Computed properties of MgHfCu4Zn2 (P4/mmm)

This crystal was derived from MgHfRh4Zn2 (P4/mmm) by replacing Rh by Cu.

Method
We optimised the atoms and lattice with plane-wave r2SCAN in our DFT code, keeping the symmetry. We then ran the hybrid HISS (our DFT code) on the result. For comparison we relaxed it with PBEsol (our DFT code) and the machine-learned potential MACE-MPA-0.

Computing times, on virtual CPUs of a shared AMD EPYC server
Method | k-points | One run
r2SCAN (our DFT code) | 9×9×6 | 69 s on 1 CPU
r2SCAN (VASP) | 9×9×6 | not given
PBEsol (our DFT code) | 9×9×6 | 45 s on 1 CPU
r2SCAN+SOC (our DFT code) | 9×9×6 | 92 s on 2 CPUs
HSE06 (our DFT code) | 7×7×5 | 59 s on 6 CPUs
HISS (our DFT code) | 7×7×5 | 1.8 min on 6 CPUs
MACE-MPA-0 | n/a | under 1 s on 1 CPU
One run is the wall time to compute the 8-atom cell from scratch, at fixed geometry with those k-points, plus any analysis of its bands, orbitals and charges, which differs between methods.

HISS tends to make a metal's bands too wide and its moments too large, so a GGA is often nearer to measurement. HISS is a doubly range-separated hybrid on PBE, with exact exchange only at middle range. The density of states is a broadened average over interpolated bands, and can be 20% or more from the value at the Fermi level itself.

Structure
The crystal is tetragonal (P4/mmm). Its primitive cell in extended XYZ format, in Å:
8
Lattice="4.3093 0 0 0 4.3093 0 0 0 6.0561" pbc="T T T"
Mg 0 0 0
Zn 0 0 3.028
Zn 2.155 2.155 0
Cu 0 2.155 1.488
Cu 0 2.155 4.568
Cu 2.155 0 1.488
Cu 2.155 0 4.568
Hf 2.155 2.155 3.028

Stability
At 0 K, MACE-MPA-0 finds it unstable, with imaginary vibration in a supercell of 64 atoms (down to 34i cm⁻¹).

Properties
Property | r2SCAN | PBEsol | MACE-MPA-0 | HISS
Formation energy (eV/atom) | −0.119 | −0.117 | −0.128 | n/a
Volume per atom (Å³) | 14.06 | 13.89 | 14.45 | n/a
Bulk modulus (GPa) | n/a | 118 | 102 | n/a
Density of states at E_F (states/eV per atom) | 0.33 | 0.36 | n/a | 0.25
Highest phonon at Γ (cm⁻¹) | n/a | 287 | 255 | n/a

It has no band gap in r2SCAN. It has none in HSE06 or HISS either. Local-orbital optB88-vdW in the program CP2K has no result, as it failed a test of convergence.